Relaxed structures: Co7Al

In Co7Al, every Co atom was replaced by Fe, Mo or Ru. Each began in the structure of Co7Al, and the atoms and the lattice relaxed within its symmetry.

Co7Al (Fm-3m), spin-polarized, relaxed in PBEsol (GPAW):
{"group": "Fm-3m", "cell": {"a": 7.001}, "sites": [["Al", "4b", 0, 0, 0.5], ["Co", "4a", 0, 0, 0], ["Co", "24d", 0, 0.25, 0.25]]}

Fe7Al (Fm-3m), spin-polarized, unstable to distortion according to a learned potential, relaxed in PBEsol (GPAW):
{"group": "Fm-3m", "cell": {"a": 7.132}, "sites": [["Al", "4b", 0, 0, 0.5], ["Fe", "4a", 0, 0, 0], ["Fe", "24d", 0, 0.25, 0.25]]}

Mo7Al (Fm-3m), unstable to distortion according to a learned potential, relaxed in r2SCAN (VASP):
{"group": "Fm-3m", "cell": {"a": 7.954}, "sites": [["Al", "4b", 0, 0, 0.5], ["Mo", "4a", 0, 0, 0], ["Mo", "24d", 0, 0.25, 0.25]]}

Ru7Al (Fm-3m), relaxed in PBEsol (GPAW):
{"group": "Fm-3m", "cell": {"a": 7.548}, "sites": [["Al", "4b", 0, 0, 0.5], ["Ru", "4a", 0, 0, 0], ["Ru", "24d", 0, 0.25, 0.25]]}

Ru7Al (Fm-3m), held on the lattice of Co7Al, relaxed in PBEsol (GPAW):
{"group": "Fm-3m", "cell": {"a": 7.001}, "sites": [["Al", "4b", 0, 0, 0.5], ["Ru", "4a", 0, 0, 0], ["Ru", "24d", 0, 0.25, 0.25]]}

Ru7Al (Fm-3m), held on the lattice of Co7Al, relaxed in r2SCAN (VASP):
{"group": "Fm-3m", "cell": {"a": 7.083}, "sites": [["Al", "4b", 0, 0, 0.5], ["Ru", "4a", 0, 0, 0], ["Ru", "24d", 0, 0.25, 0.25]]}
